Relaxed structures: Ag3CuRu2

Biaxial strain was applied to Ag3CuRu2 in the (001) plane. Positive strain is tensile. Indices refer to the conventional cell of the ordered crystal (Amm2). The atoms and the rest of the lattice relaxed, so that the only stress is the imposed one.

Ag3CuRu2 (Amm2), spin-polarized, relaxed in r2SCAN (VASP):
{"group": "Amm2", "cell": {"a": 4.67, "b": 2.719, "c": 14.66}, "sites": [["Ag", "2a", 0, 0, 0.8843], ["Ag", "2b", 0.5, 0, 0.1126], ["Ag", "2b", 0.5, 0, 0.4443], ["Cu", "2a", 0, 0, 0.221], ["Ru", "2a", 0, 0, 0.5639], ["Ru", "2b", 0.5, 0, 0.774]]}

Ag3CuRu2 (Amm2), -1.5% biaxial strain in the (001) plane, spin-polarized, relaxed in r2SCAN (VASP):
{"group": "Amm2", "cell": {"a": 4.6, "b": 2.679, "c": 14.882}, "sites": [["Ag", "2a", 0, 0, 0.8829], ["Ag", "2b", 0.5, 0, 0.1146], ["Ag", "2b", 0.5, 0, 0.4458], ["Cu", "2a", 0, 0, 0.2199], ["Ru", "2a", 0, 0, 0.562], ["Ru", "2b", 0.5, 0, 0.7749]]}

Ag3CuRu2 (Amm2), -1.5% biaxial strain in the (001) plane, spin-polarized, relaxed in PBEsol (VASP):
{"group": "Amm2", "cell": {"a": 4.568, "b": 2.553, "c": 14.985}, "sites": [["Ag", "2a", 0, 0, 0.882], ["Ag", "2b", 0.5, 0, 0.1158], ["Ag", "2b", 0.5, 0, 0.4471], ["Cu", "2a", 0, 0, 0.219], ["Ru", "2a", 0, 0, 0.5595], ["Ru", "2b", 0.5, 0, 0.7766]]}

Ag3CuRu2 (Amm2), -0.75% biaxial strain in the (001) plane, spin-polarized, relaxed in r2SCAN (VASP):
{"group": "Amm2", "cell": {"a": 4.635, "b": 2.7, "c": 14.767}, "sites": [["Ag", "2a", 0, 0, 0.8836], ["Ag", "2b", 0.5, 0, 0.1135], ["Ag", "2b", 0.5, 0, 0.445], ["Cu", "2a", 0, 0, 0.2205], ["Ru", "2a", 0, 0, 0.563], ["Ru", "2b", 0.5, 0, 0.7744]]}

Ag3CuRu2 (Amm2), -0.75% biaxial strain in the (001) plane, spin-polarized, relaxed in PBEsol (VASP):
{"group": "Amm2", "cell": {"a": 4.603, "b": 2.573, "c": 14.855}, "sites": [["Ag", "2a", 0, 0, 0.8828], ["Ag", "2b", 0.5, 0, 0.1145], ["Ag", "2b", 0.5, 0, 0.4462], ["Cu", "2a", 0, 0, 0.2198], ["Ru", "2a", 0, 0, 0.5607], ["Ru", "2b", 0.5, 0, 0.776]]}

Ag3CuRu2 (Amm2), +0.75% biaxial strain in the (001) plane, spin-polarized, relaxed in r2SCAN (VASP):
{"group": "Amm2", "cell": {"a": 4.705, "b": 2.74, "c": 14.554}, "sites": [["Ag", "2a", 0, 0, 0.885], ["Ag", "2b", 0.5, 0, 0.1115], ["Ag", "2b", 0.5, 0, 0.4434], ["Cu", "2a", 0, 0, 0.2218], ["Ru", "2a", 0, 0, 0.5649], ["Ru", "2b", 0.5, 0, 0.7734]]}

Ag3CuRu2 (Amm2), +0.75% biaxial strain in the (001) plane, spin-polarized, relaxed in PBEsol (VASP):
{"group": "Amm2", "cell": {"a": 4.673, "b": 2.612, "c": 14.616}, "sites": [["Ag", "2a", 0, 0, 0.8847], ["Ag", "2b", 0.5, 0, 0.1118], ["Ag", "2b", 0.5, 0, 0.444], ["Cu", "2a", 0, 0, 0.2217], ["Ru", "2a", 0, 0, 0.5635], ["Ru", "2b", 0.5, 0, 0.7743]]}

Ag3CuRu2 (Amm2), +1.5% biaxial strain in the (001) plane, spin-polarized, relaxed in r2SCAN (VASP):
{"group": "Amm2", "cell": {"a": 4.74, "b": 2.761, "c": 14.457}, "sites": [["Ag", "2a", 0, 0, 0.8858], ["Ag", "2b", 0.5, 0, 0.1104], ["Ag", "2b", 0.5, 0, 0.4425], ["Cu", "2a", 0, 0, 0.2226], ["Ru", "2a", 0, 0, 0.5659], ["Ru", "2b", 0.5, 0, 0.7728]]}

Ag3CuRu2 (Amm2), +1.5% biaxial strain in the (001) plane, spin-polarized, relaxed in PBEsol (VASP):
{"group": "Amm2", "cell": {"a": 4.708, "b": 2.631, "c": 14.51}, "sites": [["Ag", "2a", 0, 0, 0.8857], ["Ag", "2b", 0.5, 0, 0.1105], ["Ag", "2b", 0.5, 0, 0.4429], ["Cu", "2a", 0, 0, 0.2227], ["Ru", "2a", 0, 0, 0.5648], ["Ru", "2b", 0.5, 0, 0.7734]]}

Ag3CuRu2 (Amm2), +1.5% biaxial strain in the (001) plane, other dimensions held, spin-polarized, relaxed in r2SCAN (VASP):
{"group": "Amm2", "cell": {"a": 4.74, "b": 2.761, "c": 14.658}, "sites": [["Ag", "2a", 0, 0, 0.8852], ["Ag", "2b", 0.5, 0, 0.1113], ["Ag", "2b", 0.5, 0, 0.4431], ["Cu", "2a", 0, 0, 0.2218], ["Ru", "2a", 0, 0, 0.5655], ["Ru", "2b", 0.5, 0, 0.7732]]}

Ag3CuRu2 (Amm2), +1.5% biaxial strain in the (001) plane, other dimensions held, spin-polarized, relaxed in PBEsol (VASP):
{"group": "Amm2", "cell": {"a": 4.708, "b": 2.631, "c": 14.731}, "sites": [["Ag", "2a", 0, 0, 0.885], ["Ag", "2b", 0.5, 0, 0.1115], ["Ag", "2b", 0.5, 0, 0.4436], ["Cu", "2a", 0, 0, 0.2218], ["Ru", "2a", 0, 0, 0.5642], ["Ru", "2b", 0.5, 0, 0.7739]]}
